Relaxed structures: NaFeO2

The crystal structure of NaFeO2 was changed from P41212 to R-3m or P212121. The composition was held, and the atoms and the lattice relaxed within each structure's symmetry.

NaFeO2 (P41212), started as P41212, spin-polarized, not the ground state, relaxed in PBEsol (Quantum ESPRESSO):
{"group": "P4_12_12", "cell": {"a": 5.55, "c": 7.289}, "sites": [["Fe", "4a", 0.1898, 0.8102, 0.25], ["Na", "4a", 0.1991, 0.8009, 0.75], ["O", "8b", 0.148, 0.2229, 0.7847]]}

NaFeO2 (R-3m), spin-polarized, not the ground state, relaxed in PBEsol (Quantum ESPRESSO):
{"group": "R-3m", "cell": {"a": 3.017, "c": 16.139}, "sites": [["Fe", "3b", 0, 0, 0.5], ["Na", "3a", 0, 0, 0], ["O", "6c", 0, 0, 0.2343]]}
